Relaxed structures: Pb4SnS4Se

Biaxial strain was applied to Pb4SnS4Se in the (0001) plane. Positive strain is tensile. Indices refer to the conventional cell of the ordered crystal (R-3m). The atoms and the rest of the lattice relaxed, so that the only stress is the imposed one.

Pb4SnS4Se (R-3m), relaxed in vdW-DF-cx (VASP):
{"group": "R-3m", "cell": {"a": 4.188, "c": 51.301}, "sites": [["Pb", "6c", 0, 0, 0.2025], ["Pb", "6c", 0, 0, 0.3979], ["S", "6c", 0, 0, 0.0977], ["S", "6c", 0, 0, 0.3021], ["Se", "3b", 0, 0, 0.5], ["Sn", "3a", 0, 0, 0]]}

Pb4SnS4Se (R-3m), relaxed in GAM (VASP):
{"group": "R-3m", "cell": {"a": 4.348, "c": 53.288}, "sites": [["Pb", "6c", 0, 0, 0.2024], ["Pb", "6c", 0, 0, 0.3982], ["S", "6c", 0, 0, 0.0979], ["S", "6c", 0, 0, 0.3017], ["Se", "3b", 0, 0, 0.5], ["Sn", "3a", 0, 0, 0]]}

Pb4SnS4Se (R-3m), relaxed in HISS (our DFT code):
{"group": "R-3m", "cell": {"a": 4.214, "c": 51.664}, "sites": [["Pb", "6c", 0, 0, 0.2023], ["Pb", "6c", 0, 0, 0.3981], ["S", "6c", 0, 0, 0.098], ["S", "6c", 0, 0, 0.3019], ["Se", "3b", 0, 0, 0.5], ["Sn", "3a", 0, 0, 0]]}

Pb4SnS4Se (R-3m), relaxed in HSE06 (our DFT code):
{"group": "R-3m", "cell": {"a": 4.227, "c": 51.801}, "sites": [["Pb", "6c", 0, 0, 0.2023], ["Pb", "6c", 0, 0, 0.3981], ["S", "6c", 0, 0, 0.0979], ["S", "6c", 0, 0, 0.302], ["Se", "3b", 0, 0, 0.5], ["Sn", "3a", 0, 0, 0]]}

Pb4SnS4Se (R-3m), -2% biaxial strain in the (0001) plane, relaxed in r2SCAN (our DFT code):
{"group": "R-3m", "cell": {"a": 4.146, "c": 52.877}, "sites": [["Pb", "6c", 0, 0, 0.2023], ["Pb", "6c", 0, 0, 0.398], ["S", "6c", 0, 0, 0.0978], ["S", "6c", 0, 0, 0.3021], ["Se", "3b", 0, 0, 0.5], ["Sn", "3a", 0, 0, 0]]}

Pb4SnS4Se (R-3m), -2% biaxial strain in the (0001) plane, relaxed in PBEsol (our DFT code):
{"group": "R-3m", "cell": {"a": 4.095, "c": 52.281}, "sites": [["Pb", "6c", 0, 0, 0.2024], ["Pb", "6c", 0, 0, 0.3979], ["S", "6c", 0, 0, 0.0977], ["S", "6c", 0, 0, 0.3022], ["Se", "3b", 0, 0, 0.5], ["Sn", "3a", 0, 0, 0]]}

Pb4SnS4Se (R-3m), -2% biaxial strain in the (0001) plane, relaxed in vdW-DF-cx (VASP):
{"group": "R-3m", "cell": {"a": 4.104, "c": 52.447}, "sites": [["Pb", "6c", 0, 0, 0.2024], ["Pb", "6c", 0, 0, 0.398], ["S", "6c", 0, 0, 0.0977], ["S", "6c", 0, 0, 0.3022], ["Se", "3b", 0, 0, 0.5], ["Sn", "3a", 0, 0, 0]]}

Pb4SnS4Se (R-3m), -2% biaxial strain in the (0001) plane, relaxed in GAM (VASP):
{"group": "R-3m", "cell": {"a": 4.261, "c": 54.181}, "sites": [["Pb", "6c", 0, 0, 0.2024], ["Pb", "6c", 0, 0, 0.3982], ["S", "6c", 0, 0, 0.0979], ["S", "6c", 0, 0, 0.3017], ["Se", "3b", 0, 0, 0.5], ["Sn", "3a", 0, 0, 0]]}

Pb4SnS4Se (R-3m), -2% biaxial strain in the (0001) plane, relaxed in HISS (our DFT code):
{"group": "R-3m", "cell": {"a": 4.13, "c": 52.672}, "sites": [["Pb", "6c", 0, 0, 0.2022], ["Pb", "6c", 0, 0, 0.3981], ["S", "6c", 0, 0, 0.098], ["S", "6c", 0, 0, 0.3019], ["Se", "3b", 0, 0, 0.5], ["Sn", "3a", 0, 0, 0]]}

Pb4SnS4Se (R-3m), -2% biaxial strain in the (0001) plane, relaxed in HSE06 (our DFT code):
{"group": "R-3m", "cell": {"a": 4.142, "c": 52.819}, "sites": [["Pb", "6c", 0, 0, 0.2023], ["Pb", "6c", 0, 0, 0.3981], ["S", "6c", 0, 0, 0.0979], ["S", "6c", 0, 0, 0.302], ["Se", "3b", 0, 0, 0.5], ["Sn", "3a", 0, 0, 0]]}

Pb4SnS4Se (R-3m), -1% biaxial strain in the (0001) plane, relaxed in r2SCAN (our DFT code):
{"group": "R-3m", "cell": {"a": 4.188, "c": 52.348}, "sites": [["Pb", "6c", 0, 0, 0.2023], ["Pb", "6c", 0, 0, 0.398], ["S", "6c", 0, 0, 0.0978], ["S", "6c", 0, 0, 0.3021], ["Se", "3b", 0, 0, 0.5], ["Sn", "3a", 0, 0, 0]]}

Pb4SnS4Se (R-3m), -1% biaxial strain in the (0001) plane, relaxed in PBEsol (our DFT code):
{"group": "R-3m", "cell": {"a": 4.137, "c": 51.733}, "sites": [["Pb", "6c", 0, 0, 0.2024], ["Pb", "6c", 0, 0, 0.3979], ["S", "6c", 0, 0, 0.0977], ["S", "6c", 0, 0, 0.3022], ["Se", "3b", 0, 0, 0.5], ["Sn", "3a", 0, 0, 0]]}

Pb4SnS4Se (R-3m), -1% biaxial strain in the (0001) plane, relaxed in vdW-DF-cx (VASP):
{"group": "R-3m", "cell": {"a": 4.146, "c": 51.876}, "sites": [["Pb", "6c", 0, 0, 0.2024], ["Pb", "6c", 0, 0, 0.3979], ["S", "6c", 0, 0, 0.0977], ["S", "6c", 0, 0, 0.3021], ["Se", "3b", 0, 0, 0.5], ["Sn", "3a", 0, 0, 0]]}

Pb4SnS4Se (R-3m), -1% biaxial strain in the (0001) plane, relaxed in GAM (VASP):
{"group": "R-3m", "cell": {"a": 4.305, "c": 53.733}, "sites": [["Pb", "6c", 0, 0, 0.2024], ["Pb", "6c", 0, 0, 0.3982], ["S", "6c", 0, 0, 0.0979], ["S", "6c", 0, 0, 0.3017], ["Se", "3b", 0, 0, 0.5], ["Sn", "3a", 0, 0, 0]]}

Pb4SnS4Se (R-3m), -1% biaxial strain in the (0001) plane, relaxed in HISS (our DFT code):
{"group": "R-3m", "cell": {"a": 4.172, "c": 52.173}, "sites": [["Pb", "6c", 0, 0, 0.2022], ["Pb", "6c", 0, 0, 0.3981], ["S", "6c", 0, 0, 0.098], ["S", "6c", 0, 0, 0.3019], ["Se", "3b", 0, 0, 0.5], ["Sn", "3a", 0, 0, 0]]}

Pb4SnS4Se (R-3m), -1% biaxial strain in the (0001) plane, relaxed in HSE06 (our DFT code):
{"group": "R-3m", "cell": {"a": 4.184, "c": 52.312}, "sites": [["Pb", "6c", 0, 0, 0.2023], ["Pb", "6c", 0, 0, 0.3981], ["S", "6c", 0, 0, 0.0979], ["S", "6c", 0, 0, 0.302], ["Se", "3b", 0, 0, 0.5], ["Sn", "3a", 0, 0, 0]]}

Pb4SnS4Se (R-3m), +1% biaxial strain in the (0001) plane, relaxed in r2SCAN (our DFT code):
{"group": "R-3m", "cell": {"a": 4.273, "c": 51.28}, "sites": [["Pb", "6c", 0, 0, 0.2024], ["Pb", "6c", 0, 0, 0.398], ["S", "6c", 0, 0, 0.0978], ["S", "6c", 0, 0, 0.3021], ["Se", "3b", 0, 0, 0.5], ["Sn", "3a", 0, 0, 0]]}

Pb4SnS4Se (R-3m), +1% biaxial strain in the (0001) plane, relaxed in PBEsol (our DFT code):
{"group": "R-3m", "cell": {"a": 4.22, "c": 50.63}, "sites": [["Pb", "6c", 0, 0, 0.2025], ["Pb", "6c", 0, 0, 0.3979], ["S", "6c", 0, 0, 0.0977], ["S", "6c", 0, 0, 0.3022], ["Se", "3b", 0, 0, 0.5], ["Sn", "3a", 0, 0, 0]]}

Pb4SnS4Se (R-3m), +1% biaxial strain in the (0001) plane, relaxed in vdW-DF-cx (VASP):
{"group": "R-3m", "cell": {"a": 4.23, "c": 50.72}, "sites": [["Pb", "6c", 0, 0, 0.2025], ["Pb", "6c", 0, 0, 0.3979], ["S", "6c", 0, 0, 0.0977], ["S", "6c", 0, 0, 0.3021], ["Se", "3b", 0, 0, 0.5], ["Sn", "3a", 0, 0, 0]]}

Pb4SnS4Se (R-3m), +1% biaxial strain in the (0001) plane, relaxed in GAM (VASP):
{"group": "R-3m", "cell": {"a": 4.392, "c": 52.845}, "sites": [["Pb", "6c", 0, 0, 0.2024], ["Pb", "6c", 0, 0, 0.3982], ["S", "6c", 0, 0, 0.0979], ["S", "6c", 0, 0, 0.3017], ["Se", "3b", 0, 0, 0.5], ["Sn", "3a", 0, 0, 0]]}

Pb4SnS4Se (R-3m), +1% biaxial strain in the (0001) plane, relaxed in HISS (our DFT code):
{"group": "R-3m", "cell": {"a": 4.256, "c": 51.157}, "sites": [["Pb", "6c", 0, 0, 0.2023], ["Pb", "6c", 0, 0, 0.3981], ["S", "6c", 0, 0, 0.098], ["S", "6c", 0, 0, 0.3019], ["Se", "3b", 0, 0, 0.5], ["Sn", "3a", 0, 0, 0]]}

Pb4SnS4Se (R-3m), +1% biaxial strain in the (0001) plane, relaxed in HSE06 (our DFT code):
{"group": "R-3m", "cell": {"a": 4.269, "c": 51.288}, "sites": [["Pb", "6c", 0, 0, 0.2023], ["Pb", "6c", 0, 0, 0.398], ["S", "6c", 0, 0, 0.0979], ["S", "6c", 0, 0, 0.302], ["Se", "3b", 0, 0, 0.5], ["Sn", "3a", 0, 0, 0]]}

Pb4SnS4Se (R-3m), +2% biaxial strain in the (0001) plane, relaxed in r2SCAN (our DFT code):
{"group": "R-3m", "cell": {"a": 4.315, "c": 50.74}, "sites": [["Pb", "6c", 0, 0, 0.2024], ["Pb", "6c", 0, 0, 0.3979], ["S", "6c", 0, 0, 0.0978], ["S", "6c", 0, 0, 0.3021], ["Se", "3b", 0, 0, 0.5], ["Sn", "3a", 0, 0, 0]]}

Pb4SnS4Se (R-3m), +2% biaxial strain in the (0001) plane, relaxed in PBEsol (our DFT code):
{"group": "R-3m", "cell": {"a": 4.262, "c": 50.071}, "sites": [["Pb", "6c", 0, 0, 0.2025], ["Pb", "6c", 0, 0, 0.3979], ["S", "6c", 0, 0, 0.0977], ["S", "6c", 0, 0, 0.3022], ["Se", "3b", 0, 0, 0.5], ["Sn", "3a", 0, 0, 0]]}

Pb4SnS4Se (R-3m), +2% biaxial strain in the (0001) plane, relaxed in vdW-DF-cx (VASP):
{"group": "R-3m", "cell": {"a": 4.272, "c": 50.132}, "sites": [["Pb", "6c", 0, 0, 0.2025], ["Pb", "6c", 0, 0, 0.3979], ["S", "6c", 0, 0, 0.0977], ["S", "6c", 0, 0, 0.3021], ["Se", "3b", 0, 0, 0.5], ["Sn", "3a", 0, 0, 0]]}

Pb4SnS4Se (R-3m), +2% biaxial strain in the (0001) plane, relaxed in GAM (VASP):
{"group": "R-3m", "cell": {"a": 4.435, "c": 52.402}, "sites": [["Pb", "6c", 0, 0, 0.2024], ["Pb", "6c", 0, 0, 0.3982], ["S", "6c", 0, 0, 0.0979], ["S", "6c", 0, 0, 0.3017], ["Se", "3b", 0, 0, 0.5], ["Sn", "3a", 0, 0, 0]]}

Pb4SnS4Se (R-3m), +2% biaxial strain in the (0001) plane, relaxed in HISS (our DFT code):
{"group": "R-3m", "cell": {"a": 4.298, "c": 50.643}, "sites": [["Pb", "6c", 0, 0, 0.2023], ["Pb", "6c", 0, 0, 0.3981], ["S", "6c", 0, 0, 0.0979], ["S", "6c", 0, 0, 0.3019], ["Se", "3b", 0, 0, 0.5], ["Sn", "3a", 0, 0, 0]]}

Pb4SnS4Se (R-3m), +2% biaxial strain in the (0001) plane, relaxed in HSE06 (our DFT code):
{"group": "R-3m", "cell": {"a": 4.311, "c": 50.771}, "sites": [["Pb", "6c", 0, 0, 0.2023], ["Pb", "6c", 0, 0, 0.398], ["S", "6c", 0, 0, 0.0979], ["S", "6c", 0, 0, 0.302], ["Se", "3b", 0, 0, 0.5], ["Sn", "3a", 0, 0, 0]]}

Pb4SnS4Se (R-3m), +2% biaxial strain in the (0001) plane, other dimensions held, relaxed in r2SCAN (our DFT code):
{"group": "R-3m", "cell": {"a": 4.315, "c": 51.816}, "sites": [["Pb", "6c", 0, 0, 0.2023], ["Pb", "6c", 0, 0, 0.398], ["S", "6c", 0, 0, 0.0979], ["S", "6c", 0, 0, 0.302], ["Se", "3b", 0, 0, 0.5], ["Sn", "3a", 0, 0, 0]]}

Pb4SnS4Se (R-3m), +2% biaxial strain in the (0001) plane, other dimensions held, relaxed in PBEsol (our DFT code):
{"group": "R-3m", "cell": {"a": 4.262, "c": 51.183}, "sites": [["Pb", "6c", 0, 0, 0.2024], ["Pb", "6c", 0, 0, 0.398], ["S", "6c", 0, 0, 0.0978], ["S", "6c", 0, 0, 0.3021], ["Se", "3b", 0, 0, 0.5], ["Sn", "3a", 0, 0, 0]]}

Pb4SnS4Se (R-3m), +2% biaxial strain in the (0001) plane, other dimensions held, relaxed in vdW-DF-cx (VASP):
{"group": "R-3m", "cell": {"a": 4.272, "c": 51.301}, "sites": [["Pb", "6c", 0, 0, 0.2024], ["Pb", "6c", 0, 0, 0.398], ["S", "6c", 0, 0, 0.0978], ["S", "6c", 0, 0, 0.302], ["Se", "3b", 0, 0, 0.5], ["Sn", "3a", 0, 0, 0]]}

Pb4SnS4Se (R-3m), +2% biaxial strain in the (0001) plane, other dimensions held, relaxed in GAM (VASP):
{"group": "R-3m", "cell": {"a": 4.435, "c": 53.288}, "sites": [["Pb", "6c", 0, 0, 0.2024], ["Pb", "6c", 0, 0, 0.3982], ["S", "6c", 0, 0, 0.0979], ["S", "6c", 0, 0, 0.3016], ["Se", "3b", 0, 0, 0.5], ["Sn", "3a", 0, 0, 0]]}

Pb4SnS4Se (R-3m), +2% biaxial strain in the (0001) plane, other dimensions held, relaxed in HISS (our DFT code):
{"group": "R-3m", "cell": {"a": 4.298, "c": 51.672}, "sites": [["Pb", "6c", 0, 0, 0.2022], ["Pb", "6c", 0, 0, 0.3982], ["S", "6c", 0, 0, 0.098], ["S", "6c", 0, 0, 0.3018], ["Se", "3b", 0, 0, 0.5], ["Sn", "3a", 0, 0, 0]]}

Pb4SnS4Se (R-3m), +2% biaxial strain in the (0001) plane, other dimensions held, relaxed in HSE06 (our DFT code):
{"group": "R-3m", "cell": {"a": 4.311, "c": 51.802}, "sites": [["Pb", "6c", 0, 0, 0.2023], ["Pb", "6c", 0, 0, 0.3981], ["S", "6c", 0, 0, 0.098], ["S", "6c", 0, 0, 0.3019], ["Se", "3b", 0, 0, 0.5], ["Sn", "3a", 0, 0, 0]]}
